Relaxed structures: IrSe2

Biaxial strain was applied to IrSe2 in the (0001) plane. Positive strain is tensile. The atoms and the rest of the lattice relaxed, so that the only stress is the imposed one.

IrSe2 (P-3m1), -1.2% biaxial strain in the (0001) plane, relaxed in PBE+D3(BJ) (VASP):
{"group": "P-3m1", "cell": {"a": 3.634, "c": 5.025}, "sites": [["Ir", "1a", 0, 0, 0], ["Se", "2d", "1/3", "2/3", 0.7357]]}

IrSe2 (P-3m1), +1.2% biaxial strain in the (0001) plane, relaxed in PBE+D3(BJ) (VASP):
{"group": "P-3m1", "cell": {"a": 3.722, "c": 4.928}, "sites": [["Ir", "1a", 0, 0, 0], ["Se", "2d", "1/3", "2/3", 0.7412]]}

IrSe2 (P-3m1), +2.4% biaxial strain in the (0001) plane, relaxed in PBE+D3(BJ) (VASP):
{"group": "P-3m1", "cell": {"a": 3.767, "c": 4.882}, "sites": [["Ir", "1a", 0, 0, 0], ["Se", "2d", "1/3", "2/3", 0.7443]]}

IrSe2 (P-3m1), +2.4% biaxial strain in the (0001) plane, other dimensions held, relaxed in PBE+D3(BJ) (VASP):
{"group": "P-3m1", "cell": {"a": 3.767, "c": 4.976}, "sites": [["Ir", "1a", 0, 0, 0], ["Se", "2d", "1/3", "2/3", 0.7476]]}
